Crystal record: MoSn3S8 (R-3m)

The starting structure is that of SnS2 (Fd-3m), with 1/4 of the Sn replaced by Mo in one ordered arrangement.

How was it computed?
PBE: plane-wave DFT (VASP), gave the structure
PET-MAD-S 1.6: machine-learned potential, relaxed for itself

Computing times, on virtual CPUs of a shared server
Method | k-points | One run
PBE (VASP) | 6×6×6 | 4.6 min on 2 CPUs
PET-MAD-S 1.6 | n/a | under 1 s on 1 CPU
One run is the wall time to compute the 12-atom cell from scratch, at fixed geometry with those k-points, plus any analysis of its bands, orbitals and charges, which differs between methods.

The density of states is a broadened average over interpolated bands, and can be 20% or more from the value at the Fermi level itself. The formation energy's elemental references include the S8 molecule. The k-mesh alone can make changes of about 3% in the density of states, so its trend here is hardly resolved.

Where are the atoms?
{"space_group": "R-3m (No. 166, hexagonal axes)", "abc_angstrom": [7.5, 7.5, 17.766], "angles": [90, 90, 120], "sites": [["S", "6c", 0, 0, 0.2494], ["S", "18h", 0.1793, 0.3586, 0.0888], ["Mo", "3b", 0, 0, 0.5], ["Sn", "9e", 0, 0.5, 0]]}

What does the calculation predict?
Property | PBE | PET-MAD-S 1.6
Formation energy (eV/atom) | −0.350 | −0.526
Volume per atom (Å³) | 24.04 | 23.62
Bulk modulus (GPa) | n/a | 41
Density of states within 0.4 eV of E_F (states/eV per atom) | 0.48 | n/a

It has no band gap in PBE, and the states at the Fermi level are mainly Mo d and S p.

What is known of its stability?
At 0 K, PET-MAD-S 1.6 finds no imaginary vibration at the zone centre.